CeNiSi4 (Cmcm)

CeNiSi4 was modelled from CeNiAl4 (Cmcm) by replacing Al by Si.

Structure relaxed by r2SCAN in our DFT code. Relaxed separately: the hybrid HSE06 (our DFT code), PBEsol (our DFT code) and the machine-learned potential PET-OMat-S.

Computing times, on virtual CPUs of a shared AMD EPYC server
Method | k-points | One run
r2SCAN (our DFT code) | 8×5×8 | 64 s on 2 CPUs
r2SCAN (GPAW) | 8×5×8 | not given
PBEsol (our DFT code) | 8×5×8 | 65 s on 1 CPU
OFR2 (VASP) | 8×5×8 | not given
r2SCAN (our DFT code, second run) | 8×5×8 | 1.8 min on 1 CPU
HSE06 (our DFT code) | 8×5×8 | 2.6 min on 16 CPUs
PET-OMat-S | n/a | under 1 s on 1 CPU
One run is the wall time to compute the 12-atom cell from scratch, at fixed geometry with those k-points, plus any analysis of its bands, orbitals and charges, which differs between methods.

The properties listed below are for a state with no moment on Ni. HSE06 tends to make a metal's bands too wide and its moments too large, so a GGA is often nearer to measurement. The density of states is a broadened average over interpolated bands, and can be 20% or more from the value at the Fermi level itself. A review of the runs doubts the density of states, as the average over energy may be far from the value at the Fermi level itself, and can even change the other way.

The crystal is orthorhombic (Cmcm). Its primitive cell in fractional coordinates:
a, b, c = 3.836, 5.843, 8.903 Å; α, β, γ = 90°, 77.56°, 90°
Si 0 0.5 0
Si 0 0 0
Si 0.5648 0.75 0.8703
Si 0.4352 0.25 0.1297
Si 0.2025 0.5325 0.595
Si 0.7975 0.4675 0.405
Si 0.7975 0.0325 0.405
Si 0.2025 0.9675 0.595
Ni 0.6972 0.75 0.6056
Ni 0.3028 0.25 0.3944
Ce 0.3867 0.75 0.2265
Ce 0.6133 0.25 0.7735

At 0 K, PET-OMat-S finds no imaginary vibration in a supercell of 48 atoms.

Property | r2SCAN | HSE06 | PBEsol | PET-OMat-S
Formation energy (eV/atom) | −0.413 | −0.462 | −0.524 | −0.447
Volume per atom (Å³) | 16.24 | 15.92 | 15.74 | 16.25
Bulk modulus (GPa) | n/a | n/a | n/a | 107
Density of states within 0.4 eV of E_F (states/eV per atom) | 0.58 | 0.36 | 0.69 | n/a

It has no band gap in r2SCAN. It has none in HSE06 either. In GPAW, r2SCAN gives a density of states within 0.4 eV of E_F of 0.65 states/eV per atom.